Relaxed structures: InGaAl2N4

Biaxial strain was applied to InGaAl2N4 in the (010) plane. Positive strain is tensile. Indices refer to the conventional cell of the ordered crystal (Pm). On the hexagonal axes of the simpler crystal in which Ga and In aren't told apart, (010) is of the type {11-20}. The atoms and the rest of the lattice relaxed, so that the only stress is the imposed one.

InGaAl2N4 (Pm), +0.75% biaxial strain in the (010) plane, relaxed in PBEsol (VASP):
{"group": "Pm", "cell": {"a": 5.292, "b": 3.203, "c": 5.658, "beta": 90.15}, "sites": [["Al", "1a", 0.9993, 0, 0.3283], ["Al", "1b", 0.9961, 0.5, 0.8392], ["Ga", "1b", 0.4995, 0.5, 0.166], ["In", "1a", 0.4958, 0, 0.6637], ["N", "1a", 0.0869, 0, 0.664], ["N", "1a", 0.6378, 0, 0.314], ["N", "1b", 0.1215, 0.5, 0.1666], ["N", "1b", 0.6431, 0.5, 0.8581]]}

InGaAl2N4 (Pm), +1.5% biaxial strain in the (010) plane, relaxed in PBEsol (VASP):
{"group": "Pm", "cell": {"a": 5.332, "b": 3.188, "c": 5.7, "beta": 90.15}, "sites": [["Al", "1a", 0.9989, 0, 0.3284], ["Al", "1b", 0.9954, 0.5, 0.8394], ["Ga", "1b", 0.4996, 0.5, 0.1655], ["In", "1a", 0.4951, 0, 0.6633], ["N", "1a", 0.0874, 0, 0.6632], ["N", "1a", 0.6382, 0, 0.3154], ["N", "1b", 0.1219, 0.5, 0.1657], ["N", "1b", 0.6435, 0.5, 0.8591]]}

InGaAl2N4 (Pm), +2.25% biaxial strain in the (010) plane, relaxed in PBEsol (VASP):
{"group": "Pm", "cell": {"a": 5.371, "b": 3.175, "c": 5.742, "beta": 90.15}, "sites": [["Al", "1a", 0.9986, 0, 0.3286], ["Al", "1b", 0.9947, 0.5, 0.8394], ["Ga", "1b", 0.4997, 0.5, 0.165], ["In", "1a", 0.4945, 0, 0.6629], ["N", "1a", 0.0879, 0, 0.6625], ["N", "1a", 0.6385, 0, 0.3167], ["N", "1b", 0.1221, 0.5, 0.1649], ["N", "1b", 0.6439, 0.5, 0.86]]}

InGaAl2N4 (Pm), +2.25% biaxial strain in the (010) plane, other dimensions held, relaxed in PBEsol (VASP):
{"group": "Pm", "cell": {"a": 5.371, "b": 3.219, "c": 5.742, "beta": 90.15}, "sites": [["Al", "1a", 0.9989, 0, 0.3284], ["Al", "1b", 0.995, 0.5, 0.8391], ["Ga", "1b", 0.5002, 0.5, 0.1654], ["In", "1a", 0.4957, 0, 0.6637], ["N", "1a", 0.0876, 0, 0.6637], ["N", "1a", 0.6379, 0, 0.3153], ["N", "1b", 0.1215, 0.5, 0.1659], ["N", "1b", 0.6432, 0.5, 0.8586]]}
